Orthorhombic Zr2VSi2Ge from first principles

Zr2VSi2Ge was modelled from Ti2VSi2Ge (Amm2; itself made from TiSi by substitution) by replacing Ti by Zr.

We optimised the atoms and lattice with plane-wave r2SCAN in our DFT code, keeping the symmetry. For comparison we relaxed it with the hybrid HSE06 (our DFT code) and PBEsol (our DFT code).

Computing times, on virtual CPUs of a shared Intel Xeon server
Method | k-points | One run
r2SCAN (our DFT code) | 4×14×14 | 1.7 min on 4 CPUs
PBEsol (our DFT code) | 4×14×14 | 2.4 min on 1 CPU
r2SCAN+rVV10 (our DFT code) | 4×14×14 | 92 s on 2 CPUs
HSE06 (our DFT code) | 3×11×11 | 2.1 min on 6 CPUs
One run is the wall time to compute the 6-atom cell from scratch, at fixed geometry with those k-points, plus any analysis of its bands, orbitals and charges, which differs between methods.

A machine-learned potential finds that this structure, once disturbed, distorts and gains at least 100 meV per atom. r2SCAN tends to overstate a metal's moments. HSE06 tends to make a metal's bands too wide and its moments too large, so a GGA is often nearer to measurement. The density of states is a broadened average over interpolated bands, and can be 20% or more from the value at the Fermi level itself. Bulk Zr2VSi2Ge was computed with parallel spins. At its relaxed geometry under PBEsol, the lower of two antiparallel starts ends within 15 meV per magnetic atom, so the true order is left open. That test may not hold for r2SCAN, which finds much larger moments.

The crystal is orthorhombic (Cmmm). Its primitive cell in fractional coordinates:
a, b, c = 10.846, 3.05, 3.05 Å; α, β, γ = 80.95°, 90°, 90°
Si 0.1335 0.5508 0.5508
Si 0.8665 0.5508 0.5508
Zr 0.3114 0.0508 0.0508
Zr 0.6886 0.0508 0.0508
V 0 0.0508 0.0508
Ge 0.5 0.5508 0.5508

Method | Formation energy (eV/atom) | Spin moment per atom (μB) | Volume per atom (Å³) | Density of states at E_F (states/eV per atom)
r2SCAN | −0.423 | 0.19 | 16.61 | 0.63
HSE06 | −0.487 | 0.16 | 16.63 | 0.37
PBEsol | −0.493 | 0.12 | 16.12 | 0.75

It has no band gap in r2SCAN, and the states at the Fermi level are mainly V d and Zr d. It has none in HSE06 either. N12 in the program VASP disagrees on the formation energy, giving −0.624 eV/atom. The machine-learned potential SevenNet-0 has no result, as it relaxes the parent to another structure.

At 0 K, r2SCAN finds it unstable, with imaginary vibration at the zone centre (down to 55i cm⁻¹).